Ba3Ag7In2 (R-3m)

The starting structure is a calculated one from the Alexandria database (agm005617272).

Method
The geometry is from PBEsol (420 eV cutoff) under symmetry constraints. Single-point runs followed with the hybrid HSE06. Values from the machine-learned potential PET-OMat-S and r2SCAN follow a separate relaxation.

Computing times, on virtual CPUs of a shared AMD EPYC server
Method | k-points | One run
PBEsol | 6×6×3 | 80 s on 1 CPU
r2SCAN | 6×6×3 | 79 s on 1 CPU
HSE06 | 6×6×3 | 92 s on 8 CPUs
PET-OMat-S | n/a | under 1 s on 1 CPU
One run is the wall time to compute the 12-atom cell from scratch, at fixed geometry with those k-points, plus any analysis of its bands, orbitals and charges, which differs between methods.

HSE06 tends to make a metal's bands too wide and its moments too large, so a GGA is often nearer to measurement. The density of states is a broadened average over interpolated bands, and can be 20% or more from the value at the Fermi level itself.

Structure
data_Ba3Ag7In2
_symmetry_space_group_name_H-M 'R-3m'
_symmetry_Int_Tables_number 166
_cell_length_a 6.024
_cell_length_b 6.024
_cell_length_c 27.769
_cell_angle_alpha 90
_cell_angle_beta 90
_cell_angle_gamma 120
loop_
_atom_site_label
_atom_site_fract_x
_atom_site_fract_y
_atom_site_fract_z
Ag1 0 0 0.5
Ag2 0.01 0.505 0.0822
In1 0 0 0.3292
Ba1 0 0 0
Ba2 0 0 0.1451

Stability
At 0 K, PBEsol finds no imaginary vibration at the zone centre, though PET-OMat-S finds a vibration that is very soft or unstable.

Properties
Property | PBEsol | HSE06 | PET-OMat-S | r2SCAN
Formation energy (eV/atom) | −0.211 | n/a | −0.212 | −0.214
Volume per atom (Å³) | 24.24 | n/a | 26.93 | 25.72
Bulk modulus (GPa) | 51 | n/a | 33 | 39
Density of states within 0.4 eV of E_F (states/eV per atom) | 0.52 | 0.44 | n/a | 0.48
Shear modulus (GPa) | 16 | n/a | 5 | 12
Debye temperature from elasticity (K) | 166 | n/a | 95 | 142
Highest phonon at Γ (cm⁻¹) | 159 | n/a | 143 | 155

It has no band gap in PBEsol. It has none in HSE06 either.